Relaxed structures: Ga4P3As

One point defect at a time was put into Ga4P3As: P vacancy (site 2 of 2); Ga-on-P antisite (site 2 of 2); P interstitial. The perfect cell has 32 atoms. Its lattice was held, and the atoms relaxed.

A neutral P vacancy (site 2 of 2) in Ga4P3As (P-4m2), 32-atom cell, spin-polarized, relaxed in PBE (VASP):
{"group": "I-4m2", "cell": {"a": 7.87, "c": 22.246}, "sites": [["As", "2a", 0, 0, 0], ["As", "2b", 0, 0, 0.5], ["As", "4f", 0, 0.5, 0.0017], ["Ga", "8i", 0, 0.2466, 0.4322], ["Ga", "8i", 0, 0.2501, 0.1882], ["Ga", "8i", 0, 0.2514, 0.9341], ["Ga", "8i", 0, 0.2587, 0.6939], ["P", "2c", 0, 0.5, 0.25], ["P", "4e", 0, 0, 0.2487], ["P", "16j", 0.2467, 0.2527, 0.6289]]}

A neutral Ga-on-P antisite (site 2 of 2) in Ga4P3As (P-4m2), 32-atom cell, relaxed in PBE (VASP):
{"group": "I-4m2", "cell": {"a": 7.87, "c": 22.246}, "sites": [["As", "2a", 0, 0, 0], ["As", "2b", 0, 0, 0.5], ["As", "4f", 0, 0.5, 0.5034], ["Ga", "2d", 0, 0.5, 0.75], ["Ga", "8i", 0, 0.2419, 0.6859], ["Ga", "8i", 0, 0.2476, 0.9327], ["Ga", "8i", 0, 0.2517, 0.1888], ["Ga", "8i", 0, 0.2544, 0.4362], ["P", "2c", 0, 0.5, 0.25], ["P", "4e", 0, 0, 0.2495], ["P", "16j", 0.2464, 0.2528, 0.3735]]}

A neutral P interstitial in Ga4P3As (P-4m2), 32-atom cell, relaxed in PBE (VASP):
33
Lattice="0 7.8703 0 -7.8703 0 0 3.9351 3.9351 11.1232" pbc="T T T"
As -7.861 3.96 0.011
As -7.86 7.852 0.012
As -3.914 4.224 0.253
As -3.914 7.594 0.261
Ga -5.988 4.044 1.589
Ga -1.881 3.985 1.568
Ga -5.99 7.774 1.592
Ga -1.878 7.83 1.571
P -5.976 1.974 2.8
P -1.973 1.973 2.828
P -6.011 5.907 3.022
P -1.919 5.906 2.955
Ga -3.996 1.97 4.08
Ga -0.019 1.974 4.204
Ga -3.951 5.906 4.205
Ga -0.051 5.907 4.378
P -3.984 3.884 5.462
P -3.984 7.927 5.464
P -0.03 3.894 5.613
P -0.03 7.921 5.612
Ga -2.061 3.852 6.818
Ga -2.061 7.959 6.822
Ga 1.984 3.903 6.871
Ga 1.983 7.908 6.875
P -2.133 5.904 7.988
P 2.115 5.905 8.174
P -2.045 9.842 8.28
P 1.976 9.842 8.27
Ga -0.036 5.89 8.997
Ga -0.029 9.851 9.539
Ga -3.808 5.906 9.711
Ga -3.977 9.842 9.672
P -0.724 5.909 11.112
